Relaxed structures: Re

In pure Re, a fraction x of the Re atoms was replaced by Co. Every composition used one cell of 4 atoms, and the atoms and the lattice relaxed.

Re (Cmcm), relaxed in PBE (VASP):
{"group": "Cmcm", "cell": {"a": 2.773, "b": 4.806, "c": 4.481}, "sites": [["Re", "4c", 0, 0.3333, 0.25]]}
